Computed properties of AgIn2Br7 (R-3m)

This crystal was built from AgIn2F7 (R-3m) by replacing F by Br.

Method
r2SCAN: meta-GGA DFT (VASP), gave the structure
PBEsol: plane-wave DFT (VASP), relaxed for itself
SevenNet-0: machine-learned potential, relaxed for itself

Computing times, on virtual CPUs of a shared Intel Xeon server
Method | k-points | One run
r2SCAN (VASP) | 8×8×8 | 3.6 min on 16 CPUs
PBEsol (VASP) | 8×8×8 | 3.1 min on 6 CPUs
LAK (VASP) | 8×8×8 | 16 min on 6 CPUs
SevenNet-0 | n/a | under 1 s on 1 CPU
One run is the wall time to compute the 10-atom cell from scratch, at fixed geometry with those k-points, plus any analysis of its bands, orbitals and charges, which differs between methods.

A machine-learned potential finds that this structure, once disturbed, distorts and gains at least 295 meV per atom. The formation energy's elemental references include the Br2 molecule. The density of states is a broadened average over interpolated bands, and can be 20% or more from the value at the Fermi level itself.

Properties
Property | Method and value
Formation energy (eV/atom) | r2SCAN gives −0.670, PBEsol gives −0.556, SevenNet-0 gives −0.596
Volume per atom (Å³) | r2SCAN gives 29.49, PBEsol gives 28.68, SevenNet-0 gives 30.56
Density of states at E_F (states/eV per atom) | r2SCAN gives 0.36, PBEsol gives 0.42

It has no band gap in r2SCAN, and the states at the Fermi level are mainly Br p.

Stability
At 0 K, SevenNet-0 finds it unstable, with imaginary vibration at the zone centre (down to 73i cm⁻¹).

Structure
The crystal is trigonal (R-3m). Its primitive cell in extended XYZ format, in Å:
10
Lattice="5.2898 0 0 -2.6449 -4.5811 0 0 3.054 -12.1675" pbc="T T T"
Br 2.645 1.527 -6.084
Br 2.645 -1.527 -9.389
Br 0 0 -2.779
Br 2.645 -1.527 -3.893
Br 0 0 -8.275
Br 2.645 1.527 -11.291
Br 0 -3.054 -0.876
Ag 0 0 0
In 2.645 1.527 -8.75
In 0 -3.054 -3.418